Computed properties of Nb2SeS (Pmm2)

This crystal was modelled from NbS (P-6m2) by making a 1 + 1 superlattice of S and Se (10-10) planes.

r2SCAN: meta-GGA DFT (VASP), gave the structure
HSE06: hybrid DFT (VASP), at the r2SCAN geometry
PBEsol: plane-wave DFT (VASP), relaxed for itself
RPA@r2SCAN: random-phase approximation (VASP), at the r2SCAN geometry

Computing times, on virtual CPUs of a shared Intel Xeon server
Method | k-points | One run
r2SCAN (VASP) | 10×10×6 | not given
r2SCAN (GPAW) | 10×10×6 | 2.3 min on 4 CPUs
PBEsol (VASP) | 10×10×6 | not given
TPSS (VASP) | 10×10×6 | not given
HSE06 (VASP) | 10×10×6 | not given
RPA@r2SCAN (VASP) | n/a | not given
One run is the wall time to compute the 4-atom cell from scratch, at fixed geometry with those k-points, plus any analysis of its bands, orbitals and charges, which differs between methods. HSE06 (VASP) takes its exact exchange from every second k-point along each axis. The RPA's time for a cell covers about twenty starts of its program, on the primitive cell and several k-meshes, which count as one run.

The formation energy's elemental references include the S8 molecule. The RPA's numerical error is about 5 meV per atom in a crystal with a clear gap and 15 in one without, or at times three times that, so it doesn't resolve smaller differences. HSE06 tends to make a metal's bands too wide and its moments too large, so a GGA is often nearer to measurement. The density of states is a broadened average over interpolated bands, and can be 20% or more from the value at the Fermi level itself.

The crystal is orthorhombic (Pmm2). Its primitive cell in JSON:
{"lattice_angstrom": [[3.361, 0.0, 0.0], [0.0, 3.3955, 0.0], [0.0, 0.0, 5.8892]], "species": ["Se", "S", "Nb", "Nb"], "fractional": [[0.5, 0.5, 0.1703], [0.0, 0.5, 0.6631], [0.0, 0.0, 0.9716], [0.5, 0.0, 0.5283]]}

At 0 K, PBEsol finds no imaginary vibration at the zone centre.

Method | Formation energy (eV/atom) | Volume per atom (Å³) | Density of states within 0.4 eV of E_F (states/eV per atom)
r2SCAN | −0.891 | 16.80 | 0.57
HSE06 | n/a | n/a | 0.46
PBEsol | −0.890 | 16.30 | 0.59
RPA@r2SCAN | −0.929 | n/a | n/a

It has no band gap in r2SCAN, and the states at the Fermi level are mainly Nb d. It has none in HSE06 either. The tight-binding model GFN1-xTB has no result, as it relaxes the crystal to another structure.